Crystal record: Sc2InGaAl2N6 (Amm2)

This crystal was modelled from ScInAlN3 (I4mm; itself made from ScN by substitution) by replacing 50% of the In by Ga in an ordered pattern.

Method
We optimised the atoms and lattice with plane-wave PBE in VASP, keeping the symmetry. We then ran the hybrid HSE03 (VASP) on the result. For comparison we relaxed it with the machine-learned potential PET-MAD-S 1.6.

Computing times, on virtual CPUs of a shared server
Method | k-points | One run
PBE (VASP) | 5×6×6 | 4.6 min on 1 CPU
r2SCAN (VASP) | 5×6×6 | 3.9 min on 4 CPUs
HSE03 (VASP) | 3×3×3 | 12 min on 4 CPUs
PET-MAD-S 1.6 | n/a | under 1 s on 1 CPU
One run is the wall time to compute the 12-atom cell from scratch, at fixed geometry with those k-points, plus any analysis of its bands, orbitals and charges, which differs between methods.

A machine-learned potential finds that this structure, once disturbed, distorts and gains at least 134 meV per atom. The HSE03 k-mesh misses a band edge, which was reached by a step of 0.48 eV along the PBE bands. In PBE, the conduction edge lies off the points of symmetry and was only roughly located, which at times puts the electron mass 10% or more off.

Structure
The crystal is orthorhombic (Amm2). Its primitive cell in extended XYZ format, in Å:
12
Lattice="-3.1341 3.1341 0 -3.1364 -3.1364 0 1.5682 1.5682 6.4948" pbc="T T T"
N -1.567 1.567 4.383
N -1.568 -1.568 4.498
N 0 0 2.031
N -3.135 -0.001 2.042
N 0 0 6.458
N -1.567 1.567 0.059
Al 0 0 0.011
Al -3.135 -0.001 0.005
Sc 0 0 4.36
Sc -3.135 -0.001 4.38
Ga -1.567 1.567 2.086
In -1.568 -1.568 2.161

Properties
Property | PBE | HSE03 | PET-MAD-S 1.6
Band gap (eV) | 0.74 | 1.64 | n/a
Formation energy (eV/atom) | −0.855 | n/a | −1.133
Volume per atom (Å³) | 10.64 | n/a | 10.30
Harmonic-mean electron mass (m_e) | 0.307 | n/a | n/a

In PBE the gap is indirect; the valence edge is mainly N p; the conduction edge is mainly Sc d.

Stability
At 0 K, PET-MAD-S 1.6 finds it unstable, with imaginary vibration at the zone centre (down to 63i cm⁻¹).